Relaxed structures: WMoS4

Sheets with different numbers of (001) layers were taken from layered WMoS4, stacked as in the bulk. Indices refer to the conventional cell of the ordered crystal (Pm). On the hexagonal axes of the simpler crystal in which Mo and W aren't told apart, (001) is of the type {0001}. Each sheet stands free in vacuum, and its atoms and in-plane lattice relaxed.

WMoS4 (Pm), relaxed in optB88-vdW (CP2K):
{"group": "Pm", "cell": {"a": 5.551, "b": 3.205, "c": 6.489, "beta": 106.56}, "sites": [["Mo", "1a", 0.0005, 0, 0.998], ["S", "1a", 0.5803, 0, 0.7452], ["S", "1a", 0.7487, 0, 0.2507], ["S", "1b", 0.083, 0.5, 0.7441], ["S", "1b", 0.252, 0.5, 0.2517], ["W", "1b", 0.4981, 0.5, 0.9981]]}

A sheet of WMoS4 (Pm), 1 layer, relaxed in optB88-vdW (CP2K):
6
Lattice="3.1991 0 0 0 5.5415 0 0 0 16.1348" pbc="T T F"
S 1.6 0.932 6.487
S 0 3.686 6.493
Mo 0 0.006 8.067
W 1.6 2.764 8.067
S 1.6 0.932 9.648
S 0 3.686 9.641

A sheet of WMoS4 (Pm), 2 layers, relaxed in optB88-vdW (CP2K):
12
Lattice="3.2016 0 0 0 5.5459 0 0 0 22.1449" pbc="T T F"
S 1.601 0.932 6.374
S 0 3.688 6.38
Mo 0 0.006 7.953
W 1.601 2.765 7.954
S 1.601 0.932 9.533
S 0 3.688 9.527
S 1.601 2.78 12.612
S 0 5.537 12.618
Mo 0 1.854 14.191
W 1.601 4.613 14.19
S 1.601 2.781 15.771
S 0 5.536 15.764

A sheet of WMoS4 (Pm), 3 layers, relaxed in PBE+D3(BJ) (GPAW):
18
Lattice="3.155 0 0 0 5.4652 0 0 0 28.155" pbc="T T F"
S 1.577 0.91 6.467
S 0 3.642 6.468
Mo 0 0.004 8.039
W 1.577 2.726 8.04
S 1.577 0.91 9.609
S 0 3.642 9.609
S 1.577 2.731 12.508
S 0 5.464 12.509
Mo 0 1.825 14.076
W 1.577 4.547 14.076
S 1.577 2.731 15.646
S 0 5.463 15.646
S 0 1.82 18.547
S 1.577 4.552 18.546
W 1.577 0.903 20.115
Mo 0 3.646 20.115
S 0 1.819 21.687
S 1.577 4.552 21.688

A sheet of WMoS4 (Pm), 3 layers, relaxed in optB88-vdW (CP2K):
18
Lattice="3.2026 0 0 0 5.5477 0 0 0 28.155" pbc="T T F"
S 1.601 0.933 6.272
S 0 3.69 6.279
Mo 0 0.006 7.851
W 1.601 2.767 7.852
S 1.601 0.933 9.431
S 0 3.69 9.425
S 1.601 2.782 12.498
S 0 5.539 12.505
Mo 0 1.856 14.077
W 1.601 4.616 14.077
S 1.601 2.782 15.657
S 0 5.539 15.65
S 0 1.836 18.73
S 1.601 4.627 18.724
W 1.601 0.913 20.302
Mo 0 3.7 20.303
S 0 1.836 21.876
S 1.601 4.627 21.882
